Tetragonal La2Ni4GeP3 from first principles

The starting structure is Materials Project mp-1223427.

Method
VASP relaxed the atoms and the lattice in PBE, with PBE PAW potentials (P, Ni_pv, Ge_d, La), a 520 eV cutoff, Gaussian smearing of 0.1 eV and 7×7×3 k-points along the computed cell's own vectors. The spins are collinear and spin–orbit coupling is left out, so no moment has an orbital part. An atom's moment is the part within a sphere round it, so the atoms' moments needn't add up to the cell's.

Computing times, on virtual CPUs of a shared server
Method | k-points | Work | Runs | Total CPU time
PBE (VASP) | 7×7×3 | 1 cell of 10 atoms, relaxed | 6 | 3.8 h
A total includes any relaxation, mostly from another method's geometry, and further runs for band edges, spin states, other properties or references, whose cells and meshes can differ.

The PBE formation energy is against the pure elements, each relaxed by the same method, and has no fitted corrections. In a test on known compounds, such values lay typically 0.05 eV per atom from measured enthalpies, and over 0.18 in one case of ten. It doesn't show whether the crystal is stable against other compounds.

Results
Property | Method and value
Net spin moment of the 10-atom cell | PBE gives 0.00 μB
Formation energy | PBE gives −0.933 eV/atom
Volume | PBE gives 15.95 Å³ per atom

In PBE the state given has no atom with a moment of 0.1 μB or more, and no gap or one of under 0.1 eV. Its spins started with sizes of 1.5 μB on Ni. The crystal was first relaxed from a start with parallel spins, and two other patterns of signs were then tried at that geometry. Both ended with much the same moments as the first. An order that wasn't tried may lie lower. The relaxation kept the symmetry of the atoms and their starting spins. Any distortions of under 0.02 Å were then averaged out.

Structure
The crystal is tetragonal, P4mm (No. 99), with a = 4.045 Å, c = 9.745 Å. These and the sites are of the conventional cell, and the computed one has 10 atoms.

Element | Site | Position | Spin moment in PBE (μB)
P | 1a | 0, 0, 0.6318 | 0.00
P | 1a | 0, 0, 0.3674 | 0.00
P | 1b | 1/2, 1/2, 0.8651 | 0.00
Ni | 2c | 0, 1/2, 0.2593 | 0.00
Ni | 2c | 0, 1/2, 0.7463 | 0.00
Ge | 1b | 1/2, 1/2, 0.1288 | 0.00
La | 1a | 0, 0, 0.9915 | 0.00
La | 1b | 1/2, 1/2, 0.5040 | 0.00